Relaxed structures: Th2AsPTe2

In Th2AsPTe2, every As atom was replaced by Sb or Bi. Each began in the structure of Th2AsPTe2, and the atoms and the lattice relaxed within its symmetry.

Th2SbPTe2 (P-4m2), relaxed in PBEsol (VASP):
{"group": "P-4m2", "cell": {"a": 4.256, "c": 8.991}, "sites": [["P", "1a", 0, 0, 0], ["Sb", "1b", 0.5, 0.5, 0], ["Te", "2g", 0, 0.5, 0.6275], ["Th", "2g", 0, 0.5, 0.2522]]}

Th2BiPTe2 (P-4m2), relaxed in PBEsol (VASP):
{"group": "P-4m2", "cell": {"a": 4.295, "c": 9.007}, "sites": [["Bi", "1b", 0.5, 0.5, 0], ["P", "1a", 0, 0, 0], ["Te", "2g", 0, 0.5, 0.6289], ["Th", "2g", 0, 0.5, 0.2589]]}

Th2SbPTe2 (P-4m2), held on the lattice of Th2AsPTe2, relaxed in r2SCAN (our DFT code):
{"group": "P-4m2", "cell": {"a": 4.315, "c": 8.771}, "sites": [["P", "1a", 0, 0, 0], ["Sb", "1b", 0.5, 0.5, 0], ["Te", "2g", 0, 0.5, 0.6288], ["Th", "2g", 0, 0.5, 0.2517]]}

Th2SbPTe2 (P-4m2), held on the lattice of Th2AsPTe2, relaxed in PBEsol (VASP):
{"group": "P-4m2", "cell": {"a": 4.23, "c": 8.703}, "sites": [["P", "1a", 0, 0, 0], ["Sb", "1b", 0.5, 0.5, 0], ["Te", "2g", 0, 0.5, 0.629], ["Th", "2g", 0, 0.5, 0.2557]]}
